ZrSc3Au4 (I4mm)

ZrSc3Au4 was derived from ZrAu (P4/nmm) by replacing 75% of the Zr by Sc in an ordered pattern.

How was it computed?
Our DFT code relaxed the cell in r2SCAN, with our DFT code's soft PAW datasets, plane waves to 500 eV, Gaussian smearing of 0.1 eV. A copy was also relaxed with the hybrid HSE06 (our DFT code), PBEsol (our DFT code) and the machine-learned potential MACE-MPA-0.

Computing times, on virtual CPUs of a shared AMD EPYC server
Method | k-points | One run
r2SCAN (our DFT code) | 8×8×8 | 88 s on 1 CPU
PBEsol (our DFT code) | 8×8×8 | 58 s on 1 CPU
revTPSS (VASP) | 8×8×8 | not given
HSE06 (our DFT code) | 7×7×7 | 75 s on 8 CPUs
MACE-MPA-0 | n/a | under 1 s on 1 CPU
One run is the wall time to compute the 8-atom cell from scratch, at fixed geometry with those k-points, plus any analysis of its bands, orbitals and charges, which differs between methods.

HSE06 tends to make a metal's bands too wide and its moments too large, so a GGA is often nearer to measurement. The density of states is a broadened average over interpolated bands, and can be 20% or more from the value at the Fermi level itself.

Where are the atoms?
Tetragonal, I4mm (No. 107), with a = 5.132 Å, c = 12.270 Å
Sc 4b (0, 1/2, 0.3336), 2a (0, 0, 0.1663)
Zr 2a (0, 0, 0.6676)
Au 4b (0, 1/2, 0.0720), 2a (0, 0, 0.4274), 2a (0, 0, 0.9276)

What does the calculation predict?
Method | Formation energy (eV/atom) | Volume per atom (Å³) | Bulk modulus (GPa) | Density of states within 0.4 eV of E_F (states/eV per atom)
r2SCAN | −0.648 | 20.19 | n/a | 0.94
HSE06 | −0.604 | 20.24 | n/a | 0.77
PBEsol | −0.609 | 19.49 | n/a | 1.00
MACE-MPA-0 | −0.608 | 20.23 | 93 | n/a

It has no band gap in r2SCAN, and the states at the Fermi level are mainly Sc d and Zr d. It has none in HSE06 either.

What is known of its stability?
At 0 K, r2SCAN finds it unstable, with imaginary vibration at the zone centre (down to 107i cm⁻¹).